Relaxed structures from a DFT study of interstitial Mo in HfO2 (P42/nmc)

They can include metastable forms and reference structures, such as a clean host or a free molecule. Learned potentials proposed many of the starting structures, and made any amorphous part.

A periodic cell (Hf20MoO40, charge +5, atomic moments summing to 0.9 μB), relaxed in r2SCAN:
61
Lattice="3.5764 7.1528 -5.2019 3.5764 7.1528 5.2019 7.1528 -3.5764 -5.2019" pbc="T T T"
O 9.673 2.539 -8.277
O 8.004 4.385 -7.6
Hf 6.291 4.429 -6.495
Hf 9.784 4.565 -6.46
O 9.666 2.763 -5.507
O 13.534 9.69 -5.532
O 6.282 2.661 -5.391
O 6.044 6.196 -5.413
O 9.953 6.29 -5.394
O 8.004 4.576 -4.994
O 8.006 7.917 -4.985
O 8.054 0.886 -4.89
O 4.33 4.302 -4.815
O 11.614 8.162 -4.73
Hf 7.898 -0.867 -3.865
Hf 4.755 2.452 -3.872
Hf 8.079 2.783 -3.934
Hf 11.4 6.027 -3.875
Hf 4.539 6.444 -3.925
Hf 7.968 9.714 -3.938
Hf 11.33 10.062 -3.916
Hf 7.973 6.244 -3.79
O 2.753 2.639 -3.152
O 9.855 2.641 -2.931
O 6.186 9.833 -2.916
O 6.157 -0.925 -2.791
O 6.202 6.196 -2.79
O 9.736 6.255 -2.766
O 9.768 9.71 -2.766
O 6.323 2.732 -2.746
O 4.476 0.952 -2.379
O 8.036 4.443 -2.364
O 4.247 4.481 -2.351
O 4.379 7.959 -2.394
O 7.959 8.039 -2.362
O 8.123 11.595 -2.375
O 7.944 0.864 -2.333
O 11.776 7.765 -2.297
Hf 6.251 11.625 -1.655
Hf 2.663 0.799 -1.272
Hf 6.195 0.908 -1.272
Hf 9.81 4.448 -1.276
Hf 6.182 4.497 -1.341
Hf 9.817 7.989 -1.345
Hf 6.177 8.081 -1.273
Hf 2.642 4.464 -0.964
O 2.776 2.586 -0.293
O 5.97 9.997 -0.349
O 6.171 2.692 -0.187
O 6.217 6.262 -0.228
O 9.807 6.252 -0.209
O 0.86 0.964 0.21
O 8.006 4.511 0.156
O 4.419 7.95 0.204
O 8.01 8.027 0.16
O 4.406 4.473 0.283
Hf 8.021 6.273 1.239
Hf 4.572 6.218 1.328
Mo 6.199 11.537 1.276
O 6.308 6.281 2.403
O 4.46 8.082 2.825

A periodic cell (Hf48MoO96, charge +5, atomic moments summing to 0.9 μB), relaxed in r2SCAN:
145
Lattice="0 -7.1528 10.4038 7.1528 -10.7293 0 7.1528 10.7293 0" pbc="T T T"
O 11.546 -2.676 0.246
O 4.493 -6.313 0.258
O 8.074 -6.31 0.281
O 0.98 0.855 0.265
O 11.582 0.867 0.262
O 4.505 0.958 0.272
O 8.03 0.971 0.271
O 4.414 4.534 0.292
O 8.097 4.531 0.267
O 8.147 8.045 0.251
O 4.588 -2.688 0.383
O 7.968 -2.676 0.375
Hf 8.105 -8.069 1.298
Hf 4.488 -4.543 1.323
Hf 8.07 -4.525 1.33
Hf 11.625 -4.429 1.337
Hf 0.943 -0.924 1.305
Hf 11.578 -0.918 1.301
Hf 4.491 -0.834 1.299
Hf 8.055 -0.822 1.305
Hf 4.485 2.745 1.305
Hf 8.04 2.749 1.297
Hf 11.574 2.656 1.3
Hf 8.029 6.294 1.331
O 6.269 -8.13 2.253
O 2.681 -4.47 2.337
O 2.731 -0.906 2.346
O 9.811 -0.864 2.346
O 13.414 -0.805 2.256
O 9.79 2.727 2.34
O 9.883 -8.052 2.356
O 6.274 -4.546 2.371
O 9.848 -4.481 2.36
O 6.273 -0.893 2.359
O 6.266 2.693 2.358
O 6.252 6.359 2.362
O 8.139 -9.859 2.861
O 4.485 -6.282 2.865
O 8.052 -6.308 2.881
O 4.491 -2.73 2.923
O 8.051 -2.708 2.911
O 0.878 -2.623 2.876
O 11.621 -2.624 2.861
O 4.501 0.882 2.858
O 8.038 0.896 2.864
O 11.546 0.953 2.873
O 4.488 4.487 2.882
O 8.016 4.524 2.862
Hf 6.272 -9.82 3.57
Hf 2.667 -6.195 3.844
Hf 9.84 -6.272 3.896
Hf 6.28 -6.158 3.916
Hf 2.702 -2.701 3.856
Hf 9.823 -2.7 3.894
Hf 13.382 -2.742 3.932
Hf 6.273 -2.622 3.884
Hf 2.765 0.874 3.864
Hf 6.27 0.901 3.879
Hf 9.775 0.916 3.881
Hf 6.258 4.412 3.902
O 5.965 -11.44 4.86
O 6.308 -8.205 4.92
O 9.617 -8.105 4.93
O 13.365 -4.558 4.929
O 9.798 -4.491 4.928
O 2.635 -4.443 4.926
O 6.334 -4.366 4.948
O 9.996 -0.864 4.933
O 9.946 2.742 4.923
O 2.599 -0.912 4.958
O 6.27 -0.847 4.98
O 6.267 2.647 4.973
O 4.553 -6.091 5.41
O 0.763 -2.75 5.449
O 11.633 -2.82 5.45
O 11.521 -6.364 5.47
O 7.974 -6.189 5.484
O 4.446 -2.621 5.506
O 8.153 -2.587 5.494
O 4.401 0.899 5.451
O 8.142 0.913 5.454
O 8.075 4.423 5.468
O 7.908 -9.991 5.664
O 4.446 -9.719 5.775
Hf 8.322 -11.89 6.543
Mo 6.191 -9.905 6.528
Hf 8.176 -7.874 6.504
Hf 4.265 -7.721 6.462
Hf 0.897 -4.559 6.507
Hf 11.613 -4.606 6.497
Hf 8.059 -4.358 6.479
Hf 11.437 -1.141 6.491
Hf 4.546 -0.851 6.51
Hf 8.021 -0.833 6.527
Hf 8.028 2.669 6.521
Hf 11.671 -8.097 6.558
Hf 4.496 -4.346 6.555
O 6.357 -11.675 7.27
O 6.13 -8.175 7.378
O 9.875 -8.117 7.543
O 2.69 -4.488 7.525
O 9.829 -4.543 7.542
O 13.403 -4.443 7.529
O 9.957 -11.617 7.612
O 2.659 -8.085 7.572
O 6.292 -4.531 7.562
O 6.275 -0.904 7.573
O 9.767 -0.896 7.571
O 6.285 2.675 7.552
O 8.09 -13.376 8.086
O 7.88 -9.825 8.128
O 8.009 -6.454 8.097
O 0.896 -6.25 8.072
O 4.476 -6.302 8.064
O 11.638 -6.291 8.074
O 4.509 -2.738 8.113
O 8.054 -2.723 8.085
O 11.632 -2.606 8.063
O 4.506 0.909 8.083
O 8.061 0.885 8.082
O 4.68 -10.107 8.182
Hf 6.274 -13.527 9.135
Hf 2.723 -9.867 9.104
Hf 9.837 -9.823 9.109
Hf 2.672 -6.255 9.149
Hf 13.416 -6.307 9.116
Hf 9.831 -6.247 9.126
Hf 9.843 -2.67 9.146
Hf 6.296 -2.618 9.121
Hf 6.286 0.901 9.122
Hf 6.251 -6.126 9.17
Hf 2.724 -2.673 9.182
Hf 6.28 -9.835 9.492
O 6.289 -15.262 10.118
O 9.73 -11.592 10.15
O 2.812 -8.073 10.129
O 9.747 -8.052 10.138
O 13.435 -8.074 10.135
O 9.839 -4.465 10.139
O 9.956 -0.886 10.143
O 6.289 -11.73 10.162
O 6.262 -7.946 10.159
O 2.707 -4.473 10.153
O 6.256 -4.376 10.175
O 6.272 -0.86 10.18

A periodic cell (Hf20MoO40, charge +5, atomic moments summing to 0.9 μB), relaxed in r2SCAN:
61
Lattice="3.5764 7.1528 -5.2019 3.5764 7.1528 5.2019 7.1528 -3.5764 -5.2019" pbc="T T T"
O 9.929 2.781 -7.981
O 8.059 4.445 -7.318
Hf 9.987 4.421 -6.502
Hf 6.276 4.537 -6.368
O 13.396 9.803 -5.548
O 6.277 2.664 -5.448
O 9.768 2.695 -5.442
O 9.841 6.219 -5.434
O 6.25 6.358 -5.431
O 4.447 4.49 -5.065
O 8.127 8.088 -5.098
O 8.149 0.839 -4.736
O 7.912 4.521 -4.744
O 11.547 8.238 -4.677
Hf 8.016 -1.014 -3.98
Hf 8.017 6.375 -3.983
Hf 4.424 2.701 -3.918
Hf 8.02 2.68 -3.941
Hf 4.486 6.25 -3.919
Hf 11.619 6.271 -3.947
Hf 7.97 9.833 -3.922
Hf 11.594 9.831 -3.262
O 9.868 2.612 -2.878
O 2.63 2.692 -2.856
O 6.17 2.739 -2.885
O 6.25 6.069 -2.879
O 6.208 10.006 -2.866
O 6.266 -0.86 -2.841
O 9.764 6.221 -2.84
O 9.681 9.719 -2.79
O 4.385 0.855 -2.516
O 4.283 4.482 -2.475
O 7.884 8.023 -2.47
O 4.57 8.059 -2.467
O 8.18 11.598 -2.477
O 11.552 8.064 -2.114
O 7.997 1.173 -2.013
O 8.04 4.184 -2.016
Hf 6.014 0.67 -1.409
Hf 2.654 0.894 -1.426
Hf 5.943 4.605 -1.449
Hf 10.02 4.698 -1.4
Hf 6.52 11.487 -1.449
Hf 9.619 8.094 -1.311
Hf 2.606 4.398 -1.165
Hf 6.228 8.053 -1.231
Mo 8.02 2.678 -0.774
O 6.221 2.711 -0.35
O 6.298 6.223 -0.263
O 6.163 9.872 -0.256
O 2.638 2.576 -0.222
O 9.785 6.305 -0.23
O 0.76 0.846 0.108
O 4.437 4.444 0.138
O 4.483 8.028 0.168
O 7.979 8.067 0.164
O 8.075 4.278 0.521
Hf 7.989 6.25 1.247
Hf 4.454 6.238 1.279
O 6.249 6.24 2.342
O 4.495 8.08 2.692

A periodic cell (Hf20MoO40, charge +6), relaxed in HSE06:
61
Lattice="3.5764 7.1528 -5.2019 3.5764 7.1528 5.2019 7.1528 -3.5764 -5.2019" pbc="T T T"
O 9.722 2.644 -7.903
O 8.011 4.47 -7.607
Hf 9.868 4.449 -6.537
Hf 6.237 4.546 -6.48
O 6.104 6.477 -5.571
O 6.225 2.7 -5.415
O 9.831 2.693 -5.382
O 9.825 6.304 -5.394
O 13.503 9.87 -5.347
O 8 0.987 -5.118
O 8.022 4.491 -5.075
O 11.623 8.156 -5.072
O 4.454 4.391 -5.031
O 7.818 8.028 -4.757
O 4.47 8.008 -4.624
Hf 7.843 -0.652 -4.017
Hf 8.052 2.739 -4.003
Hf 11.681 6.386 -3.973
Hf 4.63 2.628 -3.891
Hf 8.353 6.087 -3.879
Mo 6.156 7.903 -3.932
Hf 8.187 10.029 -3.887
Hf 4.181 5.959 -3.832
Hf 11.562 9.82 -3.818
O 6.26 6.225 -3.22
O 6.208 9.576 -3.11
O 2.73 2.637 -2.963
O 6.284 -1.021 -2.79
O 6.37 2.664 -2.769
O 9.724 2.688 -2.764
O 9.943 6.245 -2.76
O 9.808 9.781 -2.748
O 8.119 0.75 -2.489
O 4.601 0.873 -2.387
O 4.473 4.446 -2.395
O 8.007 4.583 -2.429
O 11.608 8.002 -2.442
O 7.988 11.575 -2.426
O 4.68 7.745 -2.263
O 7.859 7.874 -2.34
Hf 2.7 0.905 -1.72
Hf 6.398 0.86 -1.391
Hf 2.631 4.445 -1.274
Hf 9.75 4.457 -1.348
Hf 9.785 8.056 -1.338
Hf 6.261 11.735 -1.257
Hf 6.242 4.345 -1.245
Hf 6.259 8.015 -0.935
O 2.473 2.503 -0.337
O 6.148 9.912 -0.328
O 6.086 2.592 -0.174
O 6.271 6.131 -0.244
O 9.836 6.223 -0.201
O 8.009 4.348 0.164
O 4.365 4.471 0.174
O 8.038 8.009 0.273
O 4.466 8.068 0.297
Hf 8.036 6.11 1.28
Hf 4.347 6.281 1.323
O 6.237 6.247 2.283
O 4.386 7.937 2.861

A periodic cell (Hf20MoO40, charge +5, net moment 1 μB), relaxed in HSE06:
61
Lattice="3.5764 7.1528 -5.2019 3.5764 7.1528 5.2019 7.1528 -3.5764 -5.2019" pbc="T T T"
O 9.808 2.786 -7.913
O 7.968 4.495 -7.575
Hf 9.781 4.476 -6.488
Hf 6.253 4.587 -6.425
O 6.261 6.566 -5.55
O 6.301 2.741 -5.401
O 9.828 2.675 -5.386
O 9.857 6.293 -5.362
O 13.481 9.811 -5.376
O 8.024 0.931 -5.032
O 4.54 4.459 -5.017
O 8.094 4.498 -5.033
O 11.593 8.139 -4.986
O 8.065 8.086 -4.776
Mo 6.254 8.039 -3.97
Hf 7.834 -0.727 -3.874
Hf 4.633 2.685 -3.916
Hf 8.071 2.717 -3.948
Hf 4.264 6.068 -3.853
Hf 11.656 6.373 -3.928
Hf 8.267 10.037 -3.865
Hf 8.313 6.145 -3.847
Hf 11.635 9.848 -3.824
O 6.273 6.192 -3.207
O 6.275 9.874 -3.178
O 2.754 2.655 -2.965
O 9.785 2.636 -2.779
O 6.355 2.759 -2.786
O 6.236 -1.048 -2.739
O 9.912 6.428 -2.729
O 9.877 9.717 -2.739
O 8.021 0.809 -2.385
O 4.626 0.907 -2.429
O 4.466 4.49 -2.378
O 8.125 4.577 -2.383
O 4.827 8.021 -2.409
O 7.719 8.018 -2.434
O 11.734 8.038 -2.373
O 8.088 11.62 -2.386
Hf 2.715 0.919 -1.779
Hf 6.3 4.435 -1.33
Hf 9.929 8.081 -1.283
Hf 6.262 11.69 -1.322
Hf 6.319 0.927 -1.243
Hf 2.715 4.42 -1.228
Hf 9.834 4.465 -1.229
Hf 6.276 8.061 -0.941
O 2.613 2.414 -0.336
O 6.328 6.176 -0.269
O 6.211 9.943 -0.278
O 6.209 2.729 -0.186
O 9.848 6.263 -0.164
O 8.107 4.406 0.215
O 4.408 4.501 0.193
O 4.471 8.065 0.239
O 8.088 8.061 0.225
O 0.846 0.878 0.473
Hf 8.063 6.173 1.272
Hf 4.359 6.284 1.295
O 6.239 6.314 2.248
O 4.372 8.055 2.79

A periodic cell (Hf20MoO40, charge +4), relaxed in HSE06:
61
Lattice="3.5764 7.1528 -5.2019 3.5764 7.1528 5.2019 7.1528 -3.5764 -5.2019" pbc="T T T"
O 9.825 2.756 -7.927
O 7.975 4.478 -7.577
Hf 9.764 4.495 -6.504
Hf 6.259 4.547 -6.424
O 6.293 6.591 -5.487
O 6.3 2.707 -5.416
O 9.834 2.717 -5.404
O 9.861 6.258 -5.395
O 13.443 9.743 -5.405
O 8.07 0.922 -5.037
O 4.6 4.47 -5.018
O 8.061 4.495 -5.037
O 11.528 8.118 -4.959
O 8.187 8.098 -4.787
Hf 7.898 -0.767 -3.889
Hf 4.601 2.706 -3.917
Hf 8.069 2.709 -3.936
Hf 4.308 6.101 -3.883
Hf 8.243 6.175 -3.875
Hf 11.619 6.361 -3.91
Mo 6.262 8.048 -3.94
Hf 11.629 9.851 -3.853
Hf 8.226 10.007 -3.89
O 6.267 6.089 -3.126
O 6.281 9.992 -3.095
O 2.73 2.637 -2.939
O 6.258 -1.089 -2.781
O 9.802 2.598 -2.819
O 6.336 2.789 -2.821
O 9.875 6.467 -2.77
O 9.863 9.726 -2.758
O 7.971 0.843 -2.38
O 4.629 0.905 -2.42
O 4.442 4.457 -2.388
O 8.168 4.538 -2.385
O 4.855 8.038 -2.412
O 7.676 8.026 -2.432
O 11.726 8.041 -2.373
O 8.123 11.654 -2.392
Hf 2.714 0.915 -1.766
Hf 6.318 4.484 -1.419
Hf 6.253 11.641 -1.412
Hf 9.947 8.069 -1.299
Hf 6.291 0.962 -1.186
Hf 9.854 4.437 -1.179
Hf 2.717 4.495 -1.241
Hf 6.269 8.065 -0.905
O 2.62 2.351 -0.26
O 6.246 2.805 -0.209
O 6.286 6.162 -0.244
O 9.846 6.296 -0.192
O 6.237 9.961 -0.244
O 8.161 4.433 0.234
O 4.334 4.49 0.196
O 8.059 8.058 0.24
O 4.495 8.068 0.259
O 0.744 0.862 0.454
Hf 8.098 6.19 1.285
Hf 4.391 6.259 1.291
O 6.263 6.323 2.273
O 4.366 8.055 2.803

A periodic cell (Hf20MoO40, charge +3, net moment 1 μB), relaxed in HSE06:
61
Lattice="3.5764 7.1528 -5.2019 3.5764 7.1528 5.2019 7.1528 -3.5764 -5.2019" pbc="T T T"
O 9.814 2.754 -8.006
O 8.015 4.499 -7.568
Hf 9.862 4.473 -6.577
Hf 6.28 4.525 -6.43
O 6.254 2.674 -5.456
O 9.867 2.725 -5.447
O 9.859 6.229 -5.416
O 6.268 6.441 -5.428
O 13.459 9.783 -5.436
O 8.092 0.941 -5.01
O 4.556 4.454 -5.01
O 8.025 4.46 -5.01
O 11.559 8.096 -4.969
O 8.12 8.06 -4.876
Hf 7.908 -0.743 -3.901
Hf 4.558 2.69 -3.911
Hf 8.067 2.7 -3.929
Hf 4.344 6.121 -3.904
Hf 8.221 6.141 -3.895
Hf 11.651 6.338 -3.904
Mo 6.268 8.056 -3.906
Hf 11.638 9.849 -3.888
Hf 8.198 9.993 -3.909
O 6.278 6.189 -2.959
O 2.717 2.635 -2.876
O 6.313 2.791 -2.852
O 6.27 9.917 -2.949
O 6.243 -0.978 -2.801
O 9.819 2.605 -2.845
O 9.886 6.361 -2.8
O 9.881 9.77 -2.817
O 4.58 0.928 -2.395
O 7.995 0.87 -2.376
O 4.436 4.483 -2.388
O 8.138 4.52 -2.378
O 4.659 8.043 -2.382
O 11.686 8.033 -2.363
O 7.887 8.058 -2.396
O 8.116 11.633 -2.392
Hf 2.712 0.909 -1.616
Hf 6.285 4.478 -1.39
Hf 9.838 8.073 -1.374
Hf 6.273 11.642 -1.386
Hf 6.284 0.909 -1.222
Hf 2.691 4.455 -1.229
Hf 9.854 4.48 -1.219
Hf 6.273 8.062 -1
O 2.677 2.526 -0.221
O 6.234 2.757 -0.241
O 6.297 6.191 -0.226
O 9.841 6.316 -0.215
O 6.246 9.929 -0.225
O 8.136 4.447 0.229
O 4.403 4.511 0.197
O 4.538 8.068 0.267
O 8.014 8.053 0.256
O 0.825 0.905 0.351
Hf 8.059 6.207 1.29
Hf 4.424 6.276 1.296
O 6.267 6.33 2.327
O 4.409 8.037 2.824

A periodic cell (Hf20MoO40, charge +2), relaxed in HSE06:
61
Lattice="3.5764 7.1528 -5.2019 3.5764 7.1528 5.2019 7.1528 -3.5764 -5.2019" pbc="T T T"
O 9.794 2.714 -8.023
O 8.018 4.5 -7.558
Hf 9.849 4.459 -6.579
Hf 6.271 4.482 -6.438
O 6.232 2.651 -5.458
O 9.869 2.712 -5.46
O 9.831 6.209 -5.427
O 6.268 6.351 -5.383
O 13.434 9.779 -5.444
O 8.082 0.935 -4.994
O 4.513 4.432 -5.004
O 8.019 4.426 -4.995
O 11.55 8.063 -4.961
O 8.111 8.047 -4.939
Hf 7.915 -0.771 -3.902
Hf 4.508 2.659 -3.909
Hf 8.048 2.68 -3.902
Hf 4.348 6.125 -3.911
Hf 8.182 6.133 -3.904
Hf 11.649 6.295 -3.902
Mo 6.262 8.045 -3.906
Hf 11.625 9.836 -3.912
Hf 8.174 9.969 -3.91
O 9.821 2.607 -2.853
O 6.276 2.756 -2.851
O 6.261 6.196 -2.874
O 6.26 9.891 -2.87
O 6.222 -0.934 -2.809
O 2.693 2.63 -2.839
O 9.875 6.298 -2.809
O 9.88 9.801 -2.82
O 4.524 0.919 -2.393
O 7.994 0.873 -2.369
O 4.423 4.476 -2.386
O 8.106 4.489 -2.371
O 4.566 8.041 -2.433
O 7.956 8.05 -2.43
O 11.656 8.015 -2.355
O 8.098 11.615 -2.386
Hf 2.683 0.893 -1.491
Hf 6.255 4.484 -1.372
Hf 9.824 8.057 -1.375
Hf 6.268 11.61 -1.373
Hf 6.248 0.888 -1.24
Hf 2.673 4.456 -1.235
Hf 9.85 4.476 -1.24
Hf 6.261 8.05 -1.12
O 2.682 2.587 -0.177
O 6.241 2.737 -0.242
O 6.286 6.208 -0.218
O 9.845 6.306 -0.226
O 6.236 9.888 -0.215
O 4.435 4.509 0.197
O 8.122 4.455 0.239
O 7.997 8.039 0.23
O 4.524 8.056 0.228
O 0.839 0.892 0.259
Hf 8.026 6.223 1.299
Hf 4.437 6.281 1.291
O 6.251 6.311 2.361
O 4.42 8.022 2.806

A periodic cell (Hf20MoO40, charge +1, net moment 1 μB), relaxed in HSE06:
61
Lattice="3.5764 7.1528 -5.2019 3.5764 7.1528 5.2019 7.1528 -3.5764 -5.2019" pbc="T T T"
O 9.82 2.723 -8.056
O 8.033 4.478 -7.576
Hf 9.862 4.456 -6.567
Hf 6.277 4.45 -6.478
O 6.232 2.649 -5.47
O 9.867 2.717 -5.467
O 6.253 6.254 -5.53
O 13.449 9.789 -5.474
O 9.825 6.215 -5.437
O 4.486 4.406 -5.052
O 8.063 0.95 -5.013
O 8.035 4.416 -5.013
O 11.536 8.076 -4.957
O 8.063 8.038 -4.839
Hf 4.374 6.117 -3.982
Hf 8.145 9.979 -3.985
Hf 7.944 -0.757 -3.936
Hf 4.487 2.681 -3.88
Hf 8.048 2.683 -3.91
Hf 8.156 6.123 -3.934
Hf 11.629 6.319 -3.892
Hf 11.625 9.836 -3.906
Mo 6.262 8.044 -3.586
O 6.253 6.003 -3.002
O 6.268 10.084 -2.999
O 2.664 2.582 -2.903
O 9.825 2.59 -2.878
O 6.271 2.77 -2.877
O 9.851 9.789 -2.857
O 6.246 -0.931 -2.817
O 9.856 6.288 -2.816
O 7.976 0.915 -2.367
O 4.392 4.43 -2.423
O 8.123 4.447 -2.367
O 11.642 8.034 -2.375
O 8.129 11.661 -2.424
O 4.526 0.946 -2.296
O 4.582 8.043 -2.273
O 7.94 8.037 -2.273
Hf 2.686 0.894 -1.388
Hf 6.233 4.47 -1.418
Hf 9.812 8.061 -1.365
Hf 6.29 11.626 -1.418
Hf 2.668 4.495 -1.276
Hf 6.266 0.882 -1.241
Hf 9.834 4.483 -1.24
Hf 6.261 8.048 -0.983
O 2.694 2.688 -0.328
O 6.225 2.73 -0.273
O 6.319 6.175 -0.251
O 9.851 6.303 -0.235
O 6.203 9.921 -0.25
O 8.138 4.443 0.246
O 4.459 4.537 0.15
O 8.014 8.039 0.332
O 4.507 8.057 0.333
O 0.883 0.904 0.364
Hf 8.048 6.201 1.312
Hf 4.459 6.263 1.325
O 6.282 6.349 2.301
O 4.421 7.983 2.909

A periodic cell (Hf20MoO40), relaxed in HSE06:
61
Lattice="3.5764 7.1528 -5.2019 3.5764 7.1528 5.2019 7.1528 -3.5764 -5.2019" pbc="T T T"
O 9.824 2.715 -8.071
O 8.038 4.482 -7.592
Hf 9.86 4.469 -6.558
Hf 6.276 4.422 -6.505
O 6.265 6.222 -5.584
O 6.229 2.646 -5.478
O 9.867 2.723 -5.474
O 9.816 6.232 -5.452
O 13.454 9.807 -5.488
O 4.491 4.407 -5.077
O 8.067 0.964 -5.034
O 8.032 4.404 -5.033
O 11.53 8.083 -4.959
O 8.028 8.042 -4.797
Hf 8.001 -0.765 -3.969
Hf 4.412 6.137 -4.001
Hf 8.103 6.134 -3.964
Hf 8.102 9.964 -4.008
Hf 4.47 2.7 -3.889
Hf 8.048 2.685 -3.914
Hf 11.608 6.328 -3.886
Hf 11.622 9.837 -3.909
Mo 6.261 8.042 -3.399
O 6.248 5.919 -3.021
O 6.273 10.166 -3.014
O 2.654 2.553 -2.931
O 9.834 2.604 -2.897
O 6.26 2.758 -2.897
O 9.84 9.793 -2.874
O 6.282 -0.932 -2.835
O 9.826 6.282 -2.834
O 7.994 0.948 -2.373
O 4.383 4.403 -2.438
O 8.105 4.413 -2.371
O 11.635 8.029 -2.39
O 8.137 11.689 -2.439
O 4.529 0.934 -2.245
O 4.559 8.009 -2.181
O 7.963 8.048 -2.182
Hf 2.687 0.894 -1.352
Hf 6.214 4.451 -1.424
Hf 9.814 8.05 -1.356
Hf 6.31 11.648 -1.423
Hf 6.295 0.882 -1.267
Hf 2.667 4.528 -1.302
Hf 9.806 4.485 -1.266
Hf 6.261 8.048 -0.909
O 2.685 2.723 -0.382
O 6.22 2.714 -0.288
O 6.326 6.141 -0.259
O 6.196 9.955 -0.258
O 9.86 6.288 -0.249
O 4.453 4.541 0.124
O 8.143 4.437 0.244
O 0.916 0.903 0.406
O 8.041 8.035 0.386
O 4.481 8.062 0.387
Hf 4.476 6.247 1.319
Hf 8.073 6.195 1.319
O 6.294 6.374 2.272
O 4.421 7.984 2.961

A periodic cell (Hf20MoO40, charge +4, net moment 2 μB), relaxed in HSE06:
61
Lattice="3.5764 7.1528 -5.2019 3.5764 7.1528 5.2019 7.1528 -3.5764 -5.2019" pbc="T T T"
O 9.796 2.711 -7.991
O 8.021 4.491 -7.582
Hf 9.865 4.457 -6.569
Hf 6.271 4.498 -6.447
O 6.241 2.655 -5.434
O 9.859 2.707 -5.435
O 9.819 6.243 -5.416
O 6.269 6.393 -5.446
O 13.49 9.807 -5.42
O 8.078 0.931 -5.023
O 4.522 4.416 -5.017
O 8.023 4.428 -5.026
O 11.581 8.103 -4.998
O 8.031 8.048 -4.825
Hf 7.84 -0.723 -3.908
Hf 4.557 2.645 -3.9
Hf 8.048 2.679 -3.945
Hf 4.298 6.051 -3.902
Hf 8.257 6.083 -3.911
Hf 11.663 6.343 -3.912
Mo 6.264 8.046 -3.907
Hf 11.625 9.834 -3.867
Hf 8.222 10.044 -3.903
O 6.262 6.279 -2.988
O 6.259 9.812 -2.986
O 2.707 2.645 -2.876
O 6.204 -0.943 -2.795
O 9.781 2.637 -2.815
O 6.316 2.726 -2.815
O 9.892 6.307 -2.796
O 9.877 9.806 -2.789
O 8.021 0.817 -2.393
O 4.544 0.925 -2.373
O 4.458 4.489 -2.397
O 8.078 4.545 -2.395
O 4.608 8.043 -2.371
O 7.913 8.048 -2.367
O 11.652 8.026 -2.378
O 8.063 11.604 -2.398
Hf 2.683 0.893 -1.593
Hf 9.807 8.056 -1.366
Hf 6.287 0.895 -1.274
Hf 6.262 4.443 -1.338
Hf 9.809 4.469 -1.274
Hf 6.259 11.651 -1.337
Hf 2.673 4.439 -1.246
Hf 6.261 8.048 -1.02
O 2.689 2.546 -0.242
O 6.186 2.711 -0.217
O 6.294 6.187 -0.24
O 9.857 6.271 -0.213
O 6.23 9.907 -0.238
O 8.092 4.414 0.204
O 4.427 4.527 0.184
O 8.012 8.024 0.265
O 4.509 8.07 0.264
O 0.923 0.891 0.372
Hf 8.011 6.174 1.288
Hf 4.387 6.297 1.302
O 6.236 6.296 2.324
O 4.4 8.015 2.828

A periodic cell (Hf20MoO40, charge +6), relaxed in DD-RSH-CAM:
61
Lattice="3.5764 7.1528 -5.2019 3.5764 7.1528 5.2019 7.1528 -3.5764 -5.2019" pbc="T T T"
O 9.724 2.643 -7.906
O 8.011 4.471 -7.605
Hf 9.867 4.447 -6.538
Hf 6.24 4.546 -6.474
O 6.117 6.483 -5.571
O 6.224 2.698 -5.416
O 9.83 2.693 -5.384
O 9.822 6.302 -5.397
O 13.504 9.868 -5.351
O 7.997 0.985 -5.114
O 8.026 4.487 -5.069
O 11.621 8.155 -5.071
O 4.455 4.392 -5.028
O 7.812 8.032 -4.737
O 4.491 8.005 -4.613
Hf 7.839 -0.653 -4.018
Hf 8.049 2.735 -4.004
Hf 11.678 6.382 -3.975
Hf 4.627 2.629 -3.893
Hf 8.351 6.085 -3.881
Mo 6.164 7.909 -3.932
Hf 8.191 10.031 -3.885
Hf 4.178 5.956 -3.832
Hf 11.566 9.819 -3.818
O 6.259 6.244 -3.233
O 6.209 9.57 -3.128
O 2.728 2.632 -2.968
O 6.281 -1.018 -2.793
O 6.368 2.663 -2.77
O 9.723 2.687 -2.765
O 9.939 6.245 -2.764
O 9.813 9.783 -2.751
O 8.114 0.749 -2.485
O 4.596 0.877 -2.383
O 4.473 4.448 -2.393
O 8.008 4.583 -2.427
O 11.611 8.002 -2.44
O 7.989 11.574 -2.422
O 4.685 7.752 -2.266
O 7.856 7.881 -2.333
Hf 2.696 0.904 -1.719
Hf 6.389 0.859 -1.39
Hf 2.63 4.444 -1.27
Hf 9.752 4.456 -1.349
Hf 9.786 8.055 -1.341
Hf 6.26 11.729 -1.254
Hf 6.24 4.349 -1.243
Hf 6.259 8.013 -0.935
O 2.473 2.5 -0.345
O 6.147 9.909 -0.331
O 6.088 2.596 -0.177
O 6.274 6.133 -0.247
O 9.839 6.221 -0.203
O 8.009 4.347 0.166
O 4.367 4.47 0.179
O 8.035 8.008 0.278
O 4.47 8.065 0.298
Hf 8.033 6.11 1.281
Hf 4.346 6.281 1.321
O 6.235 6.249 2.281
O 4.385 7.935 2.86
